Relaxed structures from a DFT study of interstitial B in GeSe2 (I-42d)

They can include metastable forms and reference structures, such as a clean host or a free molecule. Learned potentials proposed many of the starting structures, and made any amorphous part.

A periodic cell (BGe16Se32, charge -1), relaxed in DD-RSH-CAM:
49
Lattice="-11.5864 0 0 0 -11.5864 0 -5.7932 -5.7932 9.6418" pbc="T T T"
Ge -5.837 -5.814 0.048
Ge -5.75 -11.532 0.082
B -10.422 -11.342 0.128
Ge -0.782 -11.479 0.675
Se -9.534 -9.779 0.746
Se -1.778 -1.98 0.931
Se -10.251 -4.339 1.143
Se -1.285 -7.345 1.179
Se -4.4 -4.35 1.229
Se -7.205 -1.415 1.23
Se -7.214 -7.253 1.298
Se -4.389 -10.121 1.381
Ge -11.238 -8.795 2.116
Ge -11.753 -2.983 2.351
Ge -5.821 -2.896 2.433
Ge -5.774 -8.619 2.593
Se -12.719 -10.47 2.787
Se -10.311 -13.089 3.521
Se -7.308 -4.342 3.553
Se -4.439 -13.057 3.697
Se -7.219 -10.128 3.724
Se -10.173 -7.373 3.653
Se -13.086 -4.369 3.708
Se -4.347 -7.263 3.806
Ge -8.829 -2.952 4.697
Ge -2.917 -14.443 4.843
Ge -14.349 -8.9 4.815
Ge -8.688 -8.729 4.886
Se -7.431 -13.104 5.938
Se -13.156 -12.809 5.899
Se -12.945 -7.138 5.898
Se -10.208 -4.441 5.894
Se -10.193 -10.139 6.049
Se -7.318 -7.23 6.094
Se -4.211 -4.285 6.178
Se -4.413 -9.833 6.394
Ge -8.83 -11.691 7.203
Ge -14.606 -11.472 7.231
Ge -8.791 -5.784 7.241
Ge -14.203 -5.737 7.175
Se -15.997 -12.993 8.344
Se -12.811 -15.858 8.402
Se -7.369 -10.26 8.356
Se -10.204 -13.08 8.508
Se -13.063 -10.176 8.501
Se -10.186 -7.219 8.482
Se -15.723 -6.936 8.547
Se -7.515 -15.927 8.559
Ge -5.842 -11.595 9.558

A periodic cell (BGe16Se32, net moment 1 μB), relaxed in HSE06:
49
Lattice="-11.5864 0 0 0 -11.5864 0 -5.7932 -5.7932 9.6418" pbc="T T T"
Ge -5.758 -5.785 0.006
Ge -5.82 -11.607 0.085
B -1.089 -0.283 0.225
Ge -10.735 -11.727 0.803
Se -2.038 -1.825 0.79
Se -9.804 -9.603 1.014
Se -1.391 -7.242 1.128
Se -7.191 -7.249 1.188
Se -4.321 -4.369 1.226
Se -10.329 -4.26 1.175
Se -4.346 -10.175 1.251
Se -7.187 -1.493 1.329
Ge -11.963 -2.861 2.188
Ge -5.766 -8.684 2.413
Ge -11.459 -8.568 2.361
Ge -5.734 -2.952 2.482
Se -10.483 -12.775 2.962
Se -12.896 -10.067 3.517
Se -4.284 -7.239 3.543
Se -4.34 -13.095 3.722
Se -7.158 -10.075 3.712
Se -10.115 -7.169 3.701
Se -7.173 -4.382 3.663
Se -13.011 -4.304 3.719
Ge -14.373 -8.631 4.719
Ge -8.684 -2.87 4.723
Ge -8.677 -8.66 4.834
Ge -14.498 -14.513 4.937
Se -10.1 -10.214 5.925
Se -4.199 -10.072 5.937
Se -12.978 -7.163 5.929
Se -10.152 -4.305 5.97
Se -13.006 -13.064 6.071
Se -7.227 -13.125 6.059
Se -7.336 -7.217 6.126
Se -4.312 -4.386 6.167
Ge -8.673 -11.636 7.158
Ge -14.392 -11.507 7.193
Ge -8.878 -5.8 7.235
Ge -14.403 -5.827 7.296
Se -15.869 -12.937 8.337
Se -7.209 -10.189 8.281
Se -10.12 -13.005 8.433
Se -10.356 -7.265 8.36
Se -12.986 -15.949 8.48
Se -12.983 -10.116 8.471
Se -7.342 -16.257 8.643
Se -15.627 -7.281 8.671
Ge -5.794 -11.58 9.544

A periodic cell (BGe16Se32, charge +2, atomic moments summing to 0.7 μB), relaxed in r2SCAN+rVV10:
49
Lattice="-11.5864 0 0 0 -11.5864 0 -5.7932 -5.7932 9.6418" pbc="T T T"
Ge -11.575 -5.773 0.033
Ge -5.798 -5.815 0.002
Se -10.386 -10.224 0.877
Se -7.001 -1.602 0.894
Se -1.372 -1.203 1.072
Se -4.297 -10.112 1.185
Se -1.401 -7.311 1.187
Se -7.261 -7.238 1.205
Se -4.334 -4.347 1.191
Se -10.203 -4.294 1.324
Ge -9.382 -0.945 1.369
Ge -11.803 -2.857 2.339
Ge -5.802 -8.694 2.371
Ge -11.614 -8.747 2.469
Ge -5.728 -2.992 2.5
Se -7.231 -10.194 3.545
Se -4.396 -13.007 3.631
Se -10.101 -7.339 3.589
Se -4.353 -7.274 3.594
Se -13.15 -4.312 3.594
Se -7.342 -4.328 3.562
Se -13.056 -10.169 3.673
Se -10.312 -13.061 3.789
Ge -8.653 -8.771 4.814
Ge -2.929 -8.689 4.841
Ge -8.64 -14.481 4.923
Ge -2.973 -14.467 4.851
Se -7.186 -7.288 5.947
Se -4.365 -10.142 6.036
Se -13.08 -13.075 6.051
Se -7.208 -13.012 6.064
Se -10.108 -10.156 6.067
Se -13.123 -7.211 6.088
Se -10.071 -4.383 6.052
Se -4.443 -4.3 6.062
Ge -14.493 -11.571 7.235
Ge -8.579 -5.847 7.21
Ge -14.569 -5.744 7.234
Ge -8.668 -11.585 7.293
Se -10.181 -7.211 8.305
Se -13.127 -15.867 8.441
Se -13.009 -10.162 8.414
Se -7.151 -16.103 8.541
Se -15.917 -12.996 8.478
Se -10.121 -13.039 8.46
Se -7.246 -10.123 8.505
Se -16.178 -7.054 8.581
Ge -11.476 -17.204 9.464
B -5.939 -5.769 9.58

A periodic cell (BGe16Se32, net moment 1 μB), relaxed in DD-RSH-CAM:
49
Lattice="-11.5864 0 0 0 -11.5864 0 -5.7932 -5.7932 9.6418" pbc="T T T"
Ge -5.761 -5.785 0.006
Ge -5.821 -11.609 0.084
B -1.088 -0.282 0.226
Ge -10.729 -11.729 0.803
Se -2.035 -1.825 0.792
Se -9.807 -9.603 1.018
Se -1.385 -7.24 1.129
Se -4.354 -10.176 1.25
Se -7.186 -7.251 1.19
Se -4.326 -4.369 1.223
Se -10.338 -4.261 1.177
Se -7.182 -1.496 1.332
Ge -11.966 -2.858 2.189
Ge -5.762 -8.682 2.415
Ge -11.458 -8.566 2.363
Ge -5.731 -2.952 2.485
Se -10.489 -12.773 2.962
Se -12.896 -10.063 3.516
Se -4.28 -7.241 3.547
Se -4.338 -13.096 3.722
Se -7.159 -10.069 3.707
Se -10.111 -7.17 3.698
Se -7.174 -4.377 3.659
Se -13.014 -4.302 3.716
Ge -14.374 -8.633 4.721
Ge -8.683 -2.877 4.729
Ge -8.678 -8.662 4.831
Ge -14.498 -14.514 4.935
Se -10.098 -10.214 5.924
Se -4.196 -10.073 5.939
Se -12.985 -7.164 5.93
Se -10.148 -4.303 5.982
Se -13.01 -13.061 6.065
Se -7.236 -13.13 6.064
Se -7.341 -7.221 6.123
Se -4.308 -4.389 6.163
Ge -8.675 -11.635 7.157
Ge -14.389 -11.507 7.192
Ge -8.874 -5.803 7.237
Ge -14.403 -5.826 7.295
Se -15.866 -12.931 8.336
Se -7.21 -10.194 8.28
Se -10.119 -12.999 8.435
Se -10.359 -7.261 8.357
Se -12.981 -15.952 8.476
Se -12.982 -10.117 8.47
Se -7.344 -16.257 8.644
Se -15.625 -7.278 8.666
Ge -5.793 -11.58 9.541

A periodic cell (BGe16Se32, atomic moments summing to 0.7 μB), relaxed in r2SCAN+rVV10:
49
Lattice="-11.5864 0 0 0 -11.5864 0 -5.7932 -5.7932 9.6418" pbc="T T T"
Ge -5.757 -5.786 0.005
Ge -5.82 -11.613 0.078
B -1.085 -0.268 0.231
Ge -10.719 -11.733 0.796
Se -2.043 -1.804 0.813
Se -9.791 -9.599 0.988
Se -1.406 -7.235 1.148
Se -7.21 -7.257 1.175
Se -4.303 -4.371 1.227
Se -10.322 -4.264 1.193
Se -4.346 -10.177 1.251
Se -7.183 -1.498 1.342
Ge -11.958 -2.857 2.215
Ge -5.771 -8.68 2.416
Ge -11.456 -8.581 2.357
Ge -5.724 -2.958 2.5
Se -10.461 -12.764 2.99
Se -12.907 -10.094 3.498
Se -4.275 -7.216 3.526
Se -4.328 -13.07 3.727
Se -7.164 -10.089 3.711
Se -10.129 -7.153 3.703
Se -7.175 -4.404 3.66
Se -13.015 -4.33 3.722
Ge -14.376 -8.636 4.703
Ge -8.702 -2.872 4.703
Ge -8.684 -8.66 4.833
Ge -14.498 -14.515 4.941
Se -10.117 -10.205 5.941
Se -4.206 -10.07 5.943
Se -12.976 -7.153 5.906
Se -10.17 -4.307 5.971
Se -12.99 -13.074 6.083
Se -7.224 -13.133 6.053
Se -7.32 -7.221 6.12
Se -4.337 -4.387 6.16
Ge -8.671 -11.638 7.158
Ge -14.382 -11.5 7.199
Ge -8.869 -5.797 7.231
Ge -14.412 -5.828 7.286
Se -15.871 -12.939 8.337
Se -7.211 -10.17 8.284
Se -10.354 -7.28 8.349
Se -10.121 -13.023 8.43
Se -12.986 -15.942 8.468
Se -12.981 -10.09 8.479
Se -7.329 -16.234 8.646
Se -15.626 -7.309 8.658
Ge -5.802 -11.576 9.551
